Computed properties of Ba2CaTi3O9 (P-3m1)

Ba2CaTi3O9 was built from Ba2SrTi3O9 (P-3m1; itself made from BaTiO3 by substitution) by replacing Sr by Ca.

How was it computed?
r2SCAN: meta-GGA DFT (our DFT code), gave the structure
HSE06: hybrid DFT (our DFT code), at the r2SCAN geometry
PBEsol: plane-wave DFT (our DFT code), relaxed for itself

Computing times, on virtual CPUs of a shared Intel Xeon (Granite Rapids) server
Method | k-points | One run
r2SCAN (our DFT code) | 5×5×4 | 35 s on 1 CPU
r2SCAN (VASP) | 5×5×4 | not given
PBEsol (our DFT code) | 5×5×4 | 14 s on 1 CPU
r2SCAN+rVV10 (our DFT code) | 5×5×4 | 1.8 min on 2 CPUs
HSE06 (our DFT code) | 3×3×2 | 1.9 min on 1 CPU
One run is the wall time to compute the 15-atom cell from scratch, at fixed geometry with those k-points, plus any analysis of its bands, orbitals and charges, which differs between methods.

A machine-learned potential finds that this structure, once disturbed, distorts and gains at least 20 meV per atom.

What does the calculation predict?
Band gap (eV): r2SCAN gives 2.20, HSE06 gives 3.26, PBEsol gives 1.82
Formation energy (eV/atom): r2SCAN gives −3.385, PBEsol gives −3.200
Volume per atom (Å³): r2SCAN gives 12.32, PBEsol gives 12.13
Bulk modulus (GPa): PBEsol gives 183

In r2SCAN the gap is indirect; the valence edge is mainly O p; the conduction edge is mainly Ti d.

What is known of its stability?
At 0 K, PBEsol finds it unstable, with imaginary vibration at the zone centre (down to 152i cm⁻¹).

Where are the atoms?
The crystal is trigonal (P-3m1). Its primitive cell in POSCAR format:
Ba2CaTi3O9
1.0
5.5901 0 0
-2.795 4.8412 0
0 0 6.8264
O Ti Ca Ba
9 3 1 2
Direct
0.8357 0.1643 0.6724
0.8357 0.6714 0.6724
0 0.5 0
0.1643 0.8357 0.3276
0.1643 0.3286 0.3276
0.3286 0.1643 0.6724
0.5 0.5 0
0.5 0 0
0.6714 0.8357 0.3276
0.6667 0.3333 0.8362
0 0 0.5
0.3333 0.6667 0.1638
0 0 0
0.3333 0.6667 0.6669
0.6667 0.3333 0.3331